Relaxed structures: SnC

The crystal structure of SnC was changed from P63mc to P3m1, WC type, wurtzite or zinc blende. The composition was held, and the atoms and the lattice relaxed within each structure's symmetry.

SnC (P3m1), relaxed in r2SCAN+rVV10:
{"group": "P3m1", "cell": {"a": 3.559, "c": 14.545}, "sites": [["C", "1a", 0, 0, 0.5498], ["C", "1a", 0, 0, 0.9503], ["C", "1b", "1/3", "2/3", 0.15], ["C", "1b", "1/3", "2/3", 0.7501], ["C", "1c", "2/3", "1/3", 0.35], ["Sn", "1a", 0, 0, 0.3999], ["Sn", "1a", 0, 0, 0.8001], ["Sn", "1b", "1/3", "2/3", 0], ["Sn", "1b", "1/3", "2/3", 0.5999], ["Sn", "1c", "2/3", "1/3", 0.1999]]}

SnC (P-6m2), unstable to distortion according to a learned potential, relaxed in PBE:
{"group": "P-6m2", "cell": {"a": 3.347, "c": 3.061}, "sites": [["C", "1d", "1/3", "2/3", 0.5], ["Sn", "1a", 0, 0, 0]]}

SnC (P-6m2), unstable to distortion according to a learned potential, relaxed in r2SCAN+rVV10:
{"group": "P-6m2", "cell": {"a": 3.305, "c": 3.017}, "sites": [["C", "1d", "1/3", "2/3", 0.5], ["Sn", "1a", 0, 0, 0]]}

SnC (P63mc), started as wurtzite, relaxed in r2SCAN+rVV10:
{"group": "P6_3mc", "cell": {"a": 3.555, "c": 5.822}, "sites": [["C", "2b", "1/3", "2/3", 0.8752], ["Sn", "2b", "1/3", "2/3", 0.4998]]}

SnC (F-43m), relaxed in r2SCAN+rVV10:
{"group": "F-43m", "cell": {"a": 5.036}, "sites": [["C", "4a", 0, 0, 0], ["Sn", "4c", 0.25, 0.25, 0.25]]}
